Crystal record: LaAgPdIn (R3m)

LaAgPdIn was modelled from LaPtPdIn (R3m) by replacing Pt by Ag.

Method
Our DFT code relaxed the cell in r2SCAN, with our DFT code's soft PAW datasets, plane waves to 500 eV, Gaussian smearing of 0.1 eV. A copy was also relaxed with PBEsol (our DFT code).

Computing times, on virtual CPUs of a shared AMD EPYC server
Method | k-points | One run
r2SCAN (our DFT code) | 9×9×9 | 59 s on 1 CPU
PBEsol (our DFT code) | 9×9×9 | 37 s on 1 CPU
mBEEF (VASP) | 9×9×9 | not given
LAK (VASP) | 9×9×9 | not given
HSE06 (our DFT code) | 7×7×7 | 79 s on 4 CPUs
One run is the wall time to compute the 4-atom cell from scratch, at fixed geometry with those k-points, plus any analysis of its bands, orbitals and charges, which differs between methods.

The plasma energy is the unscreened one, from the bands' slopes on the Fermi surface, which was sampled on a fine grid of its own, and not on the k-mesh. It is not the plasmon's energy, which is shifted by transitions between bands. Among metals that have been measured, Drude fits to optical data mostly come within 10% of such values for simple and noble metals. They are up to about 40% lower for transition metals and their compounds, and lower still for strongly correlated ones. The mean over directions is a root mean square, and can be far from the value in any one direction: here the values in the basal plane and along c differ by a factor of up to 2.1. The resistivity is only the part that phonons cause in a perfect, ordered crystal, by the Boltzmann equation with harmonic phonons and no thermal expansion. In tests, half of 74 compounds measured 1.1 to 2 times r2SCAN's value, or 1.2 to 2.1 times PBEsol's, in part from their defects. A quarter measured more, carbides often several times as much, and a few about a third less than was computed. With a mean free path under about 3 nm a real metal's resistivity begins to saturate. That is left out, and may be why PBEsol puts titanium's and vanadium's about 25% high. Vanadium's is 60% high in r2SCAN, which makes its coupling too strong. The mean over directions is the inverse of the mean conductivity, and is near a polycrystal's value.

Properties
Property | Method and value
Formation energy (eV/atom) | r2SCAN gives −0.597, PBEsol gives −0.536
Volume per atom (Å³) | r2SCAN gives 23.51, PBEsol gives 22.51
Resistivity from phonons at 300 K (mean over directions), in μΩ cm | PBEsol gives 71.4
Drude plasma energy (mean over directions), in eV | r2SCAN gives 4.40, PBEsol gives 4.62

It has no band gap in r2SCAN. It has none in HSE06 either.

Stability
At 0 K, r2SCAN finds no imaginary vibration in a supercell of 256 atoms.

Structure
Trigonal, R3m (No. 160, hexagonal axes), with a = 4.782 Å, c = 14.242 Å
Pd 3a (0, 0, 0.1978)
In 3a (0, 0, 0.5235)
La 3a (0, 0, 0.9970)
Ag 3a (0, 0, 0.7779)